Relaxed structures: GeSi2

In GeSi2, one Ge atom in 12 (next to 3 Ge and 1 Si) was replaced by Ga, As or Sb. All runs used one cell of 36 atoms, in which the atoms and the lattice relaxed.

GeSi2 (P3m1), relaxed in LDA (GPAW):
{"group": "P3m1", "cell": {"a": 3.854, "c": 19.129}, "sites": [["Ge", "1a", 0, 0, 0.1891], ["Ge", "1a", 0, 0, 0.3166], ["Ge", "1a", 0, 0, 0.9756], ["Ge", "1c", "2/3", "1/3", 0.1434], ["Si", "1a", 0, 0, 0.5228], ["Si", "1a", 0, 0, 0.646], ["Si", "1a", 0, 0, 0.85], ["Si", "1c", "2/3", "1/3", 0.0184], ["Si", "1c", "2/3", "1/3", 0.3594], ["Si", "1c", "2/3", "1/3", 0.4823], ["Si", "1c", "2/3", "1/3", 0.6866], ["Si", "1c", "2/3", "1/3", 0.8098]]}

GeSi2 (P3m1), relaxed in MS2 (VASP):
{"group": "P3m1", "cell": {"a": 3.88, "c": 19.247}, "sites": [["Ge", "1a", 0, 0, 0.0248], ["Ge", "1a", 0, 0, 0.6828], ["Ge", "1a", 0, 0, 0.8107], ["Ge", "1c", "2/3", "1/3", 0.8568], ["Si", "1a", 0, 0, 0.1506], ["Si", "1a", 0, 0, 0.354], ["Si", "1a", 0, 0, 0.477], ["Si", "1c", "2/3", "1/3", 0.1905], ["Si", "1c", "2/3", "1/3", 0.3135], ["Si", "1c", "2/3", "1/3", 0.5173], ["Si", "1c", "2/3", "1/3", 0.64], ["Si", "1c", "2/3", "1/3", 0.9819]]}

Ga substituting for Ge (next to 3 Ge and 1 Si) in GeSi2 (P3m1), 1 in 12, relaxed in LDA (GPAW):
{"group": "P31m", "cell": {"a": 6.661, "c": 19.211}, "sites": [["Ga", "1a", 0, 0, 0.1406], ["Ge", "2b", "1/3", "2/3", 0.1435], ["Ge", "3c", 0, 0.3299, 0.1904], ["Ge", "3c", 0, 0.3333, 0.9745], ["Ge", "3c", 0, 0.3352, 0.3166], ["Si", "1a", 0, 0, 0.0175], ["Si", "1a", 0, 0, 0.3595], ["Si", "1a", 0, 0, 0.4819], ["Si", "1a", 0, 0, 0.6872], ["Si", "1a", 0, 0, 0.8099], ["Si", "2b", "1/3", "2/3", 0.0188], ["Si", "2b", "1/3", "2/3", 0.3608], ["Si", "2b", "1/3", "2/3", 0.483], ["Si", "2b", "1/3", "2/3", 0.6863], ["Si", "2b", "1/3", "2/3", 0.8088], ["Si", "3c", 0, 0.3326, 0.5233], ["Si", "3c", 0, 0.3328, 0.6459], ["Si", "3c", 0, 0.3347, 0.8496]]}

Ga substituting for Ge (next to 3 Ge and 1 Si) in GeSi2 (P3m1), 1 in 12, relaxed in MS2 (VASP):
{"group": "P31m", "cell": {"a": 6.703, "c": 19.322}, "sites": [["Ga", "1a", 0, 0, 0.8604], ["Ge", "2b", "1/3", "2/3", 0.857], ["Ge", "3c", 0, 0.3282, 0.8092], ["Ge", "3c", 0, 0.3331, 0.0259], ["Ge", "3c", 0, 0.3348, 0.6826], ["Si", "1a", 0, 0, 0.1904], ["Si", "1a", 0, 0, 0.3131], ["Si", "1a", 0, 0, 0.5174], ["Si", "1a", 0, 0, 0.6396], ["Si", "1a", 0, 0, 0.9827], ["Si", "2b", "1/3", "2/3", 0.1915], ["Si", "2b", "1/3", "2/3", 0.3139], ["Si", "2b", "1/3", "2/3", 0.5166], ["Si", "2b", "1/3", "2/3", 0.6386], ["Si", "2b", "1/3", "2/3", 0.9818], ["Si", "3c", 0, 0.3328, 0.4765], ["Si", "3c", 0, 0.3329, 0.354], ["Si", "3c", 0, 0.3345, 0.1511]]}

As substituting for Ge (next to 3 Ge and 1 Si) in GeSi2 (P3m1), 1 in 12, relaxed in LDA (GPAW):
{"group": "P31m", "cell": {"a": 6.69, "c": 19.091}, "sites": [["As", "1a", 0, 0, 0.1427], ["Ge", "2b", "1/3", "2/3", 0.1414], ["Ge", "3c", 0, 0.3323, 0.3184], ["Ge", "3c", 0, 0.3343, 0.9748], ["Ge", "3c", 0, 0.3383, 0.1902], ["Si", "1a", 0, 0, 0.0159], ["Si", "1a", 0, 0, 0.3609], ["Si", "1a", 0, 0, 0.4839], ["Si", "1a", 0, 0, 0.686], ["Si", "1a", 0, 0, 0.8094], ["Si", "2b", "1/3", "2/3", 0.0168], ["Si", "2b", "1/3", "2/3", 0.3602], ["Si", "2b", "1/3", "2/3", 0.4832], ["Si", "2b", "1/3", "2/3", 0.6863], ["Si", "2b", "1/3", "2/3", 0.8099], ["Si", "3c", 0, 0.3327, 0.849], ["Si", "3c", 0, 0.3336, 0.6466], ["Si", "3c", 0, 0.3338, 0.5231]]}

As substituting for Ge (next to 3 Ge and 1 Si) in GeSi2 (P3m1), 1 in 12, relaxed in MS2 (VASP):
{"group": "P31m", "cell": {"a": 6.732, "c": 19.202}, "sites": [["As", "1a", 0, 0, 0.1425], ["Ge", "2b", "1/3", "2/3", 0.1412], ["Ge", "3c", 0, 0.3322, 0.3187], ["Ge", "3c", 0, 0.334, 0.9746], ["Ge", "3c", 0, 0.338, 0.1902], ["Si", "1a", 0, 0, 0.0163], ["Si", "1a", 0, 0, 0.3614], ["Si", "1a", 0, 0, 0.4841], ["Si", "1a", 0, 0, 0.6859], ["Si", "1a", 0, 0, 0.8091], ["Si", "2b", "1/3", "2/3", 0.0166], ["Si", "2b", "1/3", "2/3", 0.3606], ["Si", "2b", "1/3", "2/3", 0.4834], ["Si", "2b", "1/3", "2/3", 0.6863], ["Si", "2b", "1/3", "2/3", 0.8096], ["Si", "3c", 0, 0.3326, 0.8486], ["Si", "3c", 0, 0.3336, 0.6465], ["Si", "3c", 0, 0.3337, 0.5232]]}

Sb substituting for Ge (next to 3 Ge and 1 Si) in GeSi2 (P3m1), 1 in 12, relaxed in LDA (GPAW):
{"group": "P31m", "cell": {"a": 6.712, "c": 19.19}, "sites": [["Ge", "2b", "1/3", "2/3", 0.8592], ["Ge", "3c", 0, 0.6447, 0.8066], ["Ge", "3c", 0, 0.6624, 0.0274], ["Ge", "3c", 0, 0.6648, 0.6794], ["Sb", "1a", 0, 0, 0.8575], ["Si", "1a", 0, 0, 0.1907], ["Si", "1a", 0, 0, 0.3137], ["Si", "1a", 0, 0, 0.5165], ["Si", "1a", 0, 0, 0.6394], ["Si", "1a", 0, 0, 0.9912], ["Si", "2b", "1/3", "2/3", 0.1918], ["Si", "2b", "1/3", "2/3", 0.3147], ["Si", "2b", "1/3", "2/3", 0.5148], ["Si", "2b", "1/3", "2/3", 0.6371], ["Si", "2b", "1/3", "2/3", 0.9839], ["Si", "3c", 0, 0.6655, 0.1527], ["Si", "3c", 0, 0.6674, 0.3534], ["Si", "3c", 0, 0.6675, 0.4763]]}

Sb substituting for Ge (next to 3 Ge and 1 Si) in GeSi2 (P3m1), 1 in 12, relaxed in MS2 (VASP):
{"group": "P31m", "cell": {"a": 6.747, "c": 19.339}, "sites": [["Ge", "2b", "1/3", "2/3", 0.1405], ["Ge", "3c", 0, 0.6442, 0.1937], ["Ge", "3c", 0, 0.6626, 0.9722], ["Ge", "3c", 0, 0.6647, 0.3211], ["Sb", "1a", 0, 0, 0.1426], ["Si", "1a", 0, 0, 0.009], ["Si", "1a", 0, 0, 0.3613], ["Si", "1a", 0, 0, 0.4838], ["Si", "1a", 0, 0, 0.6862], ["Si", "1a", 0, 0, 0.8088], ["Si", "2b", "1/3", "2/3", 0.0159], ["Si", "2b", "1/3", "2/3", 0.3635], ["Si", "2b", "1/3", "2/3", 0.4853], ["Si", "2b", "1/3", "2/3", 0.6852], ["Si", "2b", "1/3", "2/3", 0.8077], ["Si", "3c", 0, 0.6655, 0.8469], ["Si", "3c", 0, 0.6674, 0.6463], ["Si", "3c", 0, 0.6674, 0.5239]]}
